Relaxed structures: BaPdSnSi2

Shear strain was applied to BaPdSnSi2 between [001] and [110]. The strain is the decrease of the right angle between them, in hundredths of a radian. Indices refer to the conventional cell of the ordered crystal (I4mm). Only the atoms relaxed in the strained cells.

BaPdSnSi2 (I4mm), +1.5% shear strain between [001] and [110], relaxed in r2SCAN (our DFT code):
{"group": "Cm", "cell": {"a": 6.531, "b": 6.531, "c": 6.166, "beta": 121.12}, "sites": [["Ba", "2a", 0.4984, 0.5, 0.9954], ["Pd", "2a", 0.3389, 0, 0.6806], ["Si", "4b", 0.0042, 0.2499, 0.508], ["Sn", "2a", 0.1062, 0.5, 0.2118]]}

BaPdSnSi2 (I4mm), +1.5% shear strain between [001] and [110], relaxed in PBEsol (our DFT code):
{"group": "Cm", "cell": {"a": 6.464, "b": 6.464, "c": 6.088, "beta": 121.2}, "sites": [["Ba", "2a", 0.4992, 0.5, 0.9969], ["Pd", "2a", 0.3399, 0, 0.6823], ["Si", "4b", 0.0044, 0.2496, 0.5087], ["Sn", "2a", 0.104, 0.5, 0.207]]}

BaPdSnSi2 (I4mm), +1.5% shear strain between [001] and [110], relaxed in OFR2 (VASP):
{"group": "Cm", "cell": {"a": 6.497, "b": 6.497, "c": 6.105, "beta": 121.28}, "sites": [["Ba", "2a", 0.4987, 0.5, 0.9962], ["Pd", "2a", 0.3395, 0, 0.6818], ["Si", "4b", 0.0042, 0.2498, 0.5081], ["Sn", "2a", 0.1052, 0.5, 0.2095]]}

BaPdSnSi2 (I4mm), +1.5% shear strain between [001] and [110], relaxed in HSE06 (our DFT code):
{"group": "Cm", "cell": {"a": 6.509, "b": 6.508, "c": 6.143, "beta": 121.13}, "sites": [["Ba", "2a", 0.4982, 0.5, 0.9952], ["Pd", "2a", 0.3394, 0, 0.6813], ["Si", "4b", 0.0041, 0.2497, 0.508], ["Sn", "2a", 0.1059, 0.5, 0.2112]]}

BaPdSnSi2 (I4mm), +3% shear strain between [001] and [110], relaxed in r2SCAN (our DFT code):
{"group": "Cm", "cell": {"a": 6.532, "b": 6.531, "c": 6.124, "beta": 120.49}, "sites": [["Ba", "2a", 0.499, 0.5, 0.9955], ["Pd", "2a", 0.3375, 0, 0.6804], ["Si", "4b", 0.0044, 0.2497, 0.508], ["Sn", "2a", 0.1065, 0.5, 0.2117]]}

BaPdSnSi2 (I4mm), +3% shear strain between [001] and [110], relaxed in PBEsol (our DFT code):
{"group": "Cm", "cell": {"a": 6.464, "b": 6.464, "c": 6.047, "beta": 120.57}, "sites": [["Ba", "2a", 0.4998, 0.5, 0.9969], ["Pd", "2a", 0.3386, 0, 0.6822], ["Si", "4b", 0.0045, 0.2492, 0.5087], ["Sn", "2a", 0.1044, 0.5, 0.207]]}

BaPdSnSi2 (I4mm), +3% shear strain between [001] and [110], relaxed in OFR2 (VASP):
{"group": "Cm", "cell": {"a": 6.498, "b": 6.497, "c": 6.064, "beta": 120.66}, "sites": [["Ba", "2a", 0.4994, 0.5, 0.9962], ["Pd", "2a", 0.338, 0, 0.6817], ["Si", "4b", 0.0044, 0.2497, 0.5081], ["Sn", "2a", 0.1057, 0.5, 0.2095]]}

BaPdSnSi2 (I4mm), +3% shear strain between [001] and [110], relaxed in HSE06 (our DFT code):
{"group": "Cm", "cell": {"a": 6.509, "b": 6.508, "c": 6.102, "beta": 120.5}, "sites": [["Ba", "2a", 0.499, 0.5, 0.9953], ["Pd", "2a", 0.3381, 0, 0.6813], ["Si", "4b", 0.0042, 0.2494, 0.5079], ["Sn", "2a", 0.1063, 0.5, 0.2111]]}

BaPdSnSi2 (I4mm), +4.5% shear strain between [001] and [110], relaxed in r2SCAN (our DFT code):
{"group": "Cm", "cell": {"a": 6.533, "b": 6.531, "c": 6.083, "beta": 119.86}, "sites": [["Ba", "2a", 0.4997, 0.5, 0.9955], ["Pd", "2a", 0.3361, 0, 0.6803], ["Si", "4b", 0.0046, 0.2495, 0.5081], ["Sn", "2a", 0.1068, 0.5, 0.2116]]}

BaPdSnSi2 (I4mm), +4.5% shear strain between [001] and [110], relaxed in PBEsol (our DFT code):
{"group": "Cm", "cell": {"a": 6.465, "b": 6.464, "c": 6.006, "beta": 119.95}, "sites": [["Ba", "2a", 0.0004, 0, 0.9968], ["Pd", "2a", 0.3373, 0, 0.6822], ["Si", "4b", 0.0046, 0.2487, 0.5088], ["Sn", "2a", 0.1048, 0.5, 0.2071]]}

BaPdSnSi2 (I4mm), +4.5% shear strain between [001] and [110], relaxed in OFR2 (VASP):
{"group": "Cm", "cell": {"a": 6.499, "b": 6.497, "c": 6.023, "beta": 120.03}, "sites": [["Ba", "2a", 0.0001, 0, 0.9963], ["Pd", "2a", 0.3366, 0, 0.6816], ["Si", "4b", 0.0045, 0.2495, 0.5082], ["Sn", "2a", 0.1061, 0.5, 0.2094]]}

BaPdSnSi2 (I4mm), +4.5% shear strain between [001] and [110], relaxed in HSE06 (our DFT code):
{"group": "Cm", "cell": {"a": 6.51, "b": 6.508, "c": 6.06, "beta": 119.87}, "sites": [["Ba", "2a", 0.4997, 0.5, 0.9954], ["Pd", "2a", 0.3368, 0, 0.6813], ["Si", "4b", 0.0043, 0.249, 0.5079], ["Sn", "2a", 0.1066, 0.5, 0.2111]]}
